Relaxed structures: MgGeN2

The amount of Cd in MgGeN2 was varied, by putting it in place of one Mg atom in cells of 32 and 16 atoms. In each cell the atoms and the lattice relaxed.

MgGeN2 (Pna21), relaxed in AM05 (VASP):
{"group": "Pna2_1", "cell": {"a": 5.536, "b": 6.647, "c": 5.204}, "sites": [["Ge", "4a", 0.074, 0.6259, 0.0075], ["Mg", "4a", 0.0848, 0.1233, 0.0004], ["N", "4a", 0.0612, 0.6083, 0.3691], ["N", "4a", 0.0991, 0.1422, 0.4042]]}

Cd substituting for Mg in MgGeN2 (Pna21), 12.5% Cd, relaxed in HSE06 (our DFT code):
32
Lattice="-5.5088 -0.0005 -5.1985 5.5077 0.0018 -5.1974 -0.0008 -6.6334 5.1988" pbc="T T T"
Mg -0.477 -0.831 -7.754
N -0.391 -3.936 -5.94
N 2.181 -2.366 -5.687
N -0.549 -0.955 -5.651
Cd 0.432 -5.822 -5.164
Ge 0.401 -2.474 -5.153
Ge 3.146 -0.854 -5.161
Ge -2.344 -0.835 -5.156
N -5.18 -2.6 -3.304
N 0.335 -2.629 -3.295
N -2.435 -0.697 -3.298
N 3.091 -0.71 -3.305
N -2.19 -4.264 -3.091
N 3.305 -4.28 -3.093
N 0.548 -5.686 -2.937
Ge -3.142 -5.795 -2.585
Mg -3.224 -2.492 -2.598
Mg 2.288 -2.5 -2.596
Mg -0.464 -0.818 -2.631
Ge 2.365 -5.799 -2.532
Ge -0.411 -4.138 -2.527
N -2.983 -5.924 -0.738
N 2.45 -5.933 -0.677
N -0.328 -4.02 -0.674
N -0.611 -1.052 -0.554
N 2.191 -2.345 -0.489
Mg 0.473 -5.812 -0.021
Mg -2.284 -4.132 0.003
Mg 3.212 -4.124 0.006
Ge 0.404 -2.49 0.039
N 0.569 -5.662 2.1
Ge -0.406 -4.14 2.61

Cd substituting for Mg in MgGeN2 (Pna21), 12.5% Cd, relaxed in PBEsol (our DFT code):
32
Lattice="-5.5152 -0.0007 -5.2115 5.5146 0.0024 -5.2109 -0.0016 -6.654 5.2122" pbc="T T T"
Mg -0.477 -0.833 -7.777
N -0.388 -3.958 -5.95
N 2.19 -2.376 -5.706
N -0.548 -0.956 -5.673
Cd 0.433 -5.84 -5.171
Ge 0.403 -2.482 -5.167
Ge 3.151 -0.854 -5.173
Ge -2.349 -0.84 -5.169
N -5.186 -2.605 -3.307
N 0.335 -2.631 -3.301
N -2.436 -0.704 -3.302
N 3.093 -0.716 -3.309
N -2.198 -4.273 -3.101
N 3.305 -4.288 -3.105
N 0.544 -5.707 -2.95
Ge -3.149 -5.813 -2.591
Mg -3.226 -2.5 -2.603
Mg 2.292 -2.508 -2.6
Mg -0.46 -0.816 -2.636
Ge 2.369 -5.816 -2.54
Ge -0.413 -4.148 -2.535
N -2.992 -5.938 -0.734
N 2.449 -5.947 -0.677
N -0.331 -4.035 -0.673
N -0.605 -1.045 -0.558
N 2.198 -2.36 -0.494
Mg 0.469 -5.831 -0.023
Mg -2.292 -4.143 0.005
Mg 3.216 -4.14 0.009
Ge 0.405 -2.497 0.041
N 0.565 -5.684 2.095
Ge -0.405 -4.156 2.617

Cd substituting for Mg in MgGeN2 (Pna21), 12.5% Cd, relaxed in r2SCAN (our DFT code):
32
Lattice="-5.5126 -0.0011 -5.2064 5.5115 0.0023 -5.2053 -0.0015 -6.6431 5.2067" pbc="T T T"
Mg -0.478 -0.833 -7.764
N -0.394 -3.94 -5.949
N 2.184 -2.372 -5.699
N -0.548 -0.954 -5.661
Cd 0.429 -5.832 -5.17
Ge 0.401 -2.478 -5.16
Ge 3.148 -0.856 -5.168
Ge -2.346 -0.836 -5.164
N -5.184 -2.602 -3.307
N 0.336 -2.631 -3.299
N -2.437 -0.7 -3.301
N 3.094 -0.713 -3.308
N -2.193 -4.268 -3.099
N 3.304 -4.283 -3.101
N 0.545 -5.698 -2.937
Ge -3.144 -5.804 -2.589
Mg -3.227 -2.496 -2.602
Mg 2.289 -2.503 -2.599
Mg -0.464 -0.819 -2.638
Ge 2.367 -5.807 -2.535
Ge -0.412 -4.143 -2.529
N -2.982 -5.93 -0.738
N 2.452 -5.939 -0.676
N -0.329 -4.028 -0.672
N -0.612 -1.056 -0.561
N 2.194 -2.35 -0.493
Mg 0.473 -5.821 -0.022
Mg -2.287 -4.137 0.003
Mg 3.213 -4.13 0.007
Ge 0.404 -2.495 0.04
N 0.567 -5.672 2.1
Ge -0.406 -4.146 2.614

Cd substituting for Mg in MgGeN2 (Pna21), 12.5% Cd, relaxed in AM05 (VASP):
32
Lattice="-5.5509 -0.0009 -5.2389 5.5505 0.0024 -5.2384 -0.0018 -6.6785 5.2396" pbc="T T T"
Mg -0.481 -0.837 -7.816
N -0.402 -3.979 -5.976
N 2.21 -2.395 -5.744
N -0.545 -0.949 -5.711
Cd 0.439 -5.861 -5.199
Ge 0.408 -2.491 -5.195
Ge 3.173 -0.858 -5.201
Ge -2.361 -0.843 -5.197
N -5.211 -2.605 -3.316
N 0.346 -2.631 -3.31
N -2.444 -0.716 -3.312
N 3.122 -0.729 -3.319
N -2.218 -4.279 -3.126
N 3.321 -4.294 -3.129
N 0.541 -5.738 -2.969
Mg -0.465 -0.82 -2.65
Ge -3.171 -5.834 -2.607
Ge 2.382 -5.837 -2.553
Mg -3.248 -2.509 -2.615
Mg 2.306 -2.517 -2.613
Ge -0.419 -4.163 -2.548
N 2.457 -5.959 -0.672
N -3.015 -5.95 -0.732
N -0.341 -4.06 -0.668
N -0.605 -1.043 -0.572
N 2.219 -2.378 -0.505
Mg 0.473 -5.852 -0.022
Mg -2.305 -4.158 0.006
Mg 3.237 -4.156 0.01
Ge 0.411 -2.507 0.041
N 0.563 -5.715 2.099
Ge -0.41 -4.171 2.629

Cd substituting for Mg in MgGeN2 (Pna21), 25% Cd, relaxed in HSE06 (our DFT code):
16
Lattice="0.0009 -0.0017 5.235 5.5235 0.0009 0.001 0.0011 6.6659 -0.0021" pbc="T T T"
Cd 0.446 0.818 0.02
Mg 3.225 2.523 0.006
Ge 0.402 4.169 0.041
Ge 3.162 5.807 0.036
N 0.336 4.035 1.901
N 3.092 5.96 1.897
N 3.325 2.373 2.112
N 0.566 0.965 2.258
Mg 2.294 4.159 2.619
Mg 5.052 5.832 2.629
Ge 2.392 0.84 2.658
Ge 5.113 2.517 2.66
N 2.559 0.706 4.505
N 5.137 2.705 4.504
N 2.183 4.299 4.736
N 4.921 5.613 4.709

Cd substituting for Mg in MgGeN2 (Pna21), 25% Cd, relaxed in PBEsol (our DFT code):
16
Lattice="0.0005 -0.002 5.2478 5.5286 0.0018 0.0005 0.0021 6.6798 -0.0026" pbc="T T T"
Cd 0.445 0.819 0.022
Mg 3.225 2.526 0.01
Ge 0.406 4.178 0.042
Ge 3.164 5.821 0.037
N 0.338 4.05 1.91
N 3.097 5.968 1.906
N 3.324 2.384 2.114
N 0.562 0.962 2.252
Mg 2.299 4.167 2.628
Mg 5.061 5.849 2.632
Ge 2.392 0.842 2.663
Ge 5.119 2.522 2.665
N 2.553 0.712 4.519
N 5.142 2.704 4.519
N 2.192 4.302 4.744
N 4.931 5.633 4.713

Cd substituting for Mg in MgGeN2 (Pna21), 25% Cd, relaxed in r2SCAN (our DFT code):
16
Lattice="0.0009 -0.0017 5.2431 5.5269 0.0018 0.001 0.0022 6.6774 -0.0022" pbc="T T T"
Cd 0.444 0.818 0.02
Mg 3.226 2.529 0.007
Ge 0.403 4.176 0.042
Ge 3.164 5.818 0.036
N 0.338 4.044 1.905
N 3.095 5.968 1.901
N 3.326 2.381 2.112
N 0.564 0.963 2.267
Mg 2.296 4.166 2.623
Mg 5.056 5.843 2.632
Ge 2.395 0.842 2.663
Ge 5.117 2.523 2.665
N 2.567 0.711 4.512
N 5.137 2.713 4.512
N 2.187 4.305 4.74
N 4.925 5.622 4.711

Cd substituting for Mg in MgGeN2 (Pna21), 25% Cd, relaxed in AM05 (VASP):
16
Lattice="0.0001 -0.0019 5.2762 5.5655 0.002 0.0002 0.0024 6.7063 -0.0024" pbc="T T T"
Cd 0.45 0.822 0.022
Mg 3.248 2.537 0.011
Ge 0.411 4.194 0.042
Ge 3.188 5.843 0.037
N 0.349 4.075 1.928
N 3.125 5.982 1.923
N 3.34 2.403 2.117
N 0.559 0.956 2.261
Mg 2.313 4.185 2.644
Mg 5.092 5.871 2.647
Ge 2.406 0.846 2.676
Ge 5.15 2.533 2.678
N 2.567 0.726 4.55
N 5.165 2.708 4.55
N 4.967 5.662 4.728
N 2.212 4.31 4.761
